Relaxed structures: ScSe

In ScSe, a fraction x of the Sc atoms was replaced by Pb. Every composition used one cell of 8 atoms with 4 of these sites, and the atoms and the lattice relaxed.

Sc3PbSe4 (Pm-3m), relaxed in PBE (GPAW):
{"group": "Pm-3m", "cell": {"a": 5.685}, "sites": [["Pb", "1a", 0, 0, 0], ["Sc", "3c", 0, 0.5, 0.5], ["Se", "1b", 0.5, 0.5, 0.5], ["Se", "3d", 0, 0, 0.5]]}

ScPbSe2 (P4/mmm), relaxed in PBEsol (VASP):
{"group": "P4/mmm", "cell": {"a": 4.104, "c": 5.783}, "sites": [["Pb", "1a", 0, 0, 0], ["Sc", "1d", 0.5, 0.5, 0.5], ["Se", "1b", 0, 0, 0.5], ["Se", "1c", 0.5, 0.5, 0]]}

ScPbSe2 (P4/mmm), relaxed in PBE (GPAW):
{"group": "P4/mmm", "cell": {"a": 4.167, "c": 5.875}, "sites": [["Pb", "1a", 0, 0, 0], ["Sc", "1d", 0.5, 0.5, 0.5], ["Se", "1b", 0, 0, 0.5], ["Se", "1c", 0.5, 0.5, 0]]}

ScPb3Se4 (Pm-3m), unstable to distortion according to a learned potential, relaxed in PBE (GPAW):
{"group": "Pm-3m", "cell": {"a": 6.066}, "sites": [["Pb", "3d", 0, 0, 0.5], ["Sc", "1b", 0.5, 0.5, 0.5], ["Se", "1a", 0, 0, 0], ["Se", "3c", 0, 0.5, 0.5]]}
